Computed properties of Co4Mn3Fe (Im-3m)

Co4Mn3Fe was derived from CoFe (Pm-3m) by replacing 75% of the Fe by Mn in an ordered pattern.

Our DFT code relaxed the cell in r2SCAN, with our DFT code's soft PAW datasets, plane waves to 500 eV, Gaussian smearing of 0.1 eV. A copy was also relaxed with the hybrid HSE06 (our DFT code) and PBEsol (our DFT code).

Computing times, on virtual CPUs of a shared AMD EPYC server
Method | k-points | One run
r2SCAN (our DFT code) | 9×9×9 | 74 s on 1 CPU
PBEsol (our DFT code) | 9×9×9 | 49 s on 1 CPU
r2SCAN+rVV10 (our DFT code) | 9×9×9 | 75 s on 2 CPUs
HSE06 (our DFT code) | 7×7×7 | 51 s on 12 CPUs
PBEsol+DMFT (w2dynamics) | 14×14×14 | not given
One run is the wall time to compute the 8-atom cell from scratch, at fixed geometry with those k-points, plus any analysis of its bands, orbitals and charges, which differs between methods. DMFT's k-points and times are for primitive cells, which can have fewer atoms, and one run covers its bands and all the iterations of its loop.

The formation energy's elemental references include antiferromagnetic fcc Mn. HSE06 tends to make a metal's bands too wide and its moments too large, so a GGA is often nearer to measurement. The density of states is a broadened average over interpolated bands, and can be 20% or more from the value at the Fermi level itself. The spins were started parallel, and another order may lie lower.

The crystal is cubic (Im-3m). Its primitive cell in POSCAR format:
Co4Mn3Fe
1.0
2.8407 2.8407 2.8407
-2.8407 2.8407 -2.8407
-2.8407 2.8407 2.8407
Mn Fe Co
3 1 4
Direct
0 0 0
0 0.5 0.5
0.5 0 0.5
0.5 0.5 0
0.5 0 0
0.5 0.5 0.5
0 0 0.5
0 0.5 0

Property | Method and value
Formation energy (eV/atom) | r2SCAN gives −0.183, HSE06 gives −0.141, PBEsol gives 0.012
Spin moment per atom (μB) | r2SCAN gives 2.14, HSE06 gives 2.66, PBEsol gives 2.10
Volume per atom (Å³) | r2SCAN gives 11.46, HSE06 gives 13.11, PBEsol gives 11.11
Bulk modulus (GPa) | HSE06 gives 93, PBEsol gives 223
Density of states within 0.4 eV of E_F (states/eV per atom) | r2SCAN gives 0.69, HSE06 gives 0.47, PBEsol gives 0.80

It has no band gap in r2SCAN, and the states at the Fermi level are mainly Co d and Mn d. It has none in HSE06 either. Local-orbital LDA in the program CP2K has no result, as it didn't converge within the allowed steps. Dynamical mean-field theory (PBEsol+DMFT in w2dynamics; U = 7.3 eV and J = 0.88 eV on Co d; U = 6.6 eV and J = 0.82 eV on Fe d; U = 6 eV and J = 0.76 eV on Mn d) describes the paramagnet at 600 K. Such results depend on U and J. The paramagnet is a bad metal, in which d electrons of Mn and Fe scatter too strongly to form quasiparticles, so it has no mass enhancement. It has unscreened d moments of up to 3.3 μB.

At 0 K, r2SCAN finds no imaginary vibration at the zone centre, though HSE06 finds it unstable, with imaginary vibration at the zone centre (down to 58i cm⁻¹). Its r2SCAN energy of mixing from CoFe and CoMn in the Pm-3m structure is −11 meV/atom.